Relaxed structures: NbSn2

A uniaxial stress strained NbSn2 along [010]. Positive strain is tensile. The atoms and the rest of the lattice relaxed, so that the only stress is the imposed one.

NbSn2 (Fddd), relaxed in LDA (VASP):
{"group": "Fddd", "origin": 2, "cell": {"a": 5.601, "b": 9.732, "c": 18.903}, "sites": [["Nb", "16g", 0.125, 0.125, 0.4982], ["Sn", "16f", 0.125, 0.2945, 0.625], ["Sn", "16g", 0.125, 0.125, 0.0424]]}

NbSn2 (Fddd), -0.5% uniaxial strain along [010], relaxed in LDA (VASP):
{"group": "Fddd", "origin": 2, "cell": {"a": 5.612, "b": 9.683, "c": 18.929}, "sites": [["Nb", "16g", 0.125, 0.125, 0.2519], ["Sn", "16f", 0.125, 0.2946, 0.125], ["Sn", "16g", 0.125, 0.125, 0.5424]]}

NbSn2 (Fddd), +0.5% uniaxial strain along [010], relaxed in LDA (VASP):
{"group": "Fddd", "origin": 2, "cell": {"a": 5.591, "b": 9.781, "c": 18.877}, "sites": [["Nb", "16g", 0.125, 0.125, 0.4983], ["Sn", "16f", 0.125, 0.2945, 0.625], ["Sn", "16g", 0.125, 0.125, 0.0422]]}

NbSn2 (Fddd), +1% uniaxial strain along [010], relaxed in LDA (VASP):
{"group": "Fddd", "origin": 2, "cell": {"a": 5.581, "b": 9.829, "c": 18.851}, "sites": [["Nb", "16g", 0.125, 0.125, 0.4985], ["Sn", "16f", 0.125, 0.2945, 0.625], ["Sn", "16g", 0.125, 0.125, 0.0421]]}

NbSn2 (Fddd), +1% uniaxial strain along [010], other dimensions held, relaxed in LDA (VASP):
{"group": "Fddd", "origin": 2, "cell": {"a": 5.601, "b": 9.829, "c": 18.903}, "sites": [["Nb", "16g", 0.125, 0.125, 0.2516], ["Sn", "16f", 0.125, 0.2943, 0.125], ["Sn", "16g", 0.125, 0.125, 0.542]]}
